Relaxed structures: Cr2In

Films of Cr2In were cut with (100), (110) or (101) faces. Each has the bulk's composition, and bare surfaces. The in-plane lattice was held at the bulk's, and all atoms relaxed.

The (100) surface of Cr2In (I4/mmm), 9.0 Å film, relaxed in r2SCAN (VASP):
18
Lattice="9.4695 0 0 0 3.0135 0 0 0 20.5166" pbc="T T F"
In 4.735 1.507 6.108
Cr 2.123 1.507 6.782
Cr 7.347 1.507 6.782
In 0 0 7.786
Cr 3.03 0 7.962
Cr 6.44 0 7.962
Cr 1.881 1.507 9.571
In 4.735 1.507 9.59
Cr 7.589 1.507 9.571
In 0 0 10.926
Cr 2.854 0 10.945
Cr 6.615 0 10.945
Cr 1.705 1.507 12.555
Cr 7.764 1.507 12.555
In 4.735 1.507 12.731
Cr 2.612 0 13.735
Cr 6.857 0 13.735
In 0 0 14.408

The (100) surface of Cr2In (I4/mmm), 9.0 Å film, relaxed in PBEsol (Quantum ESPRESSO):
18
Lattice="9.3437 0 0 0 3.0074 0 0 0 20.5166" pbc="T T F"
In 4.672 1.504 6.098
Cr 2.088 1.504 6.787
Cr 7.255 1.504 6.787
In 0 0 7.789
Cr 3.035 0 7.972
Cr 6.308 0 7.972
Cr 1.857 1.504 9.553
In 4.672 1.504 9.625
Cr 7.486 1.504 9.553
In 0 0 10.891
Cr 2.814 0 10.964
Cr 6.529 0 10.964
Cr 1.637 1.504 12.544
Cr 7.707 1.504 12.544
In 4.672 1.504 12.727
Cr 2.583 0 13.73
Cr 6.76 0 13.73
In 0 0 14.419

The (101) surface of Cr2In (I4/mmm), 8.6 Å film, relaxed in r2SCAN (VASP) (doubtful):
9
Lattice="3.0135 0 0 -1.5067 4.9687 0 0 0 20.4786" pbc="T T F"
Cr 0 3.628 6.844
In 0 0.912 7.102
Cr 1.507 3.091 8.23
Cr 0 4.636 9.445
In 0 1.86 10.239
Cr 1.507 4.053 11.033
Cr 1.507 0.629 12.248
In 0 2.809 13.377
Cr 0 0.092 13.634

The (101) surface of Cr2In (I4/mmm), 8.6 Å film, relaxed in PBEsol (Quantum ESPRESSO):
9
Lattice="3.0074 0 0 -1.5037 4.9079 0 0 0 20.4786" pbc="T T F"
Cr 0 3.568 6.831
In 0 0.881 7.117
Cr 1.504 3.025 8.241
Cr 0 4.584 9.434
In 0 1.837 10.239
Cr 1.504 3.999 11.044
Cr 1.504 0.65 12.237
In 0 2.794 13.362
Cr 0 0.106 13.648
